YbMn2Sn2 (I4/mmm)

This crystal was built from YbMn2Ge2 (I4/mmm) by replacing Ge by Sn.

PBEsol: plane-wave DFT (VASP), gave the structure
MACE-MPA-0: machine-learned potential, relaxed for itself
r2SCAN: meta-GGA DFT (VASP), relaxed for itself

Computing times, on virtual CPUs of a shared Intel Xeon server
Method | k-points | One run
PBEsol (VASP) | 9×9×9 | 3.4 min on 1 CPU
r2SCAN (VASP) | 9×9×9 | 2.2 min on 8 CPUs
MS-B86bl (VASP) | 9×9×9 | 2.7 min on 6 CPUs
MACE-MPA-0 | n/a | under 1 s on 1 CPU
One run is the wall time to compute the 5-atom cell from scratch, at fixed geometry with those k-points, plus any analysis of its bands, orbitals and charges, which differs between methods.

The formation energy's elemental references include antiferromagnetic fcc Mn. PBEsol: The 4f electrons are frozen in the core as in Yb2+, so there are no 4f levels or moments. r2SCAN: The 4f electrons are frozen in the core as in Yb2+, so there are no 4f levels or moments. PBEsol (VASP): With the Yb_2 pseudopotential, volumes can be far from those in all-electron runs with the same functional: YbO's is 5% smaller and YbF2's over 10% smaller, while YbS's is 4% larger. r2SCAN (VASP): With the Yb_2 pseudopotential, volumes can be far from those in all-electron runs with the same functional: YbO's is 5% smaller and YbF2's over 10% smaller, while YbS's is 4% larger. The density of states is a broadened average over interpolated bands, and can be 20% or more from the value at the Fermi level itself. Bulk YbMn2Sn2 was computed with parallel spins. At its relaxed geometry under PBEsol, the lower of two antiparallel starts ends about 35 meV per magnetic atom lower, so the moment, gap and stability given are not the ground state's.

Tetragonal, I4/mmm (No. 139), with a = 4.095 Å, c = 11.992 Å
Mn 4d (0, 1/2, 1/4)
Sn 4e (0, 0, 0.3805)
Yb 2a (0, 0, 0)

At 0 K, PBEsol finds no imaginary vibration at the zone centre.

Formation energy (eV/atom): PBEsol gives −0.121, MACE-MPA-0 gives −0.107
Spin moment per atom (μB): PBEsol gives 0.96, r2SCAN gives 1.60
Volume per atom (Å³): PBEsol gives 20.11, MACE-MPA-0 gives 21.99
Bulk modulus (GPa): MACE-MPA-0 gives 36
Density of states at E_F (states/eV per atom): PBEsol gives 0.69, r2SCAN gives 0.44
Highest phonon at Γ (cm⁻¹): PBEsol gives 249, MACE-MPA-0 gives 182

It has no band gap in PBEsol, and the states at the Fermi level are mainly Mn d. All-electron PBEsol in the program FLEUR disagrees on the density of states at E_F, giving 1.76 states/eV per atom.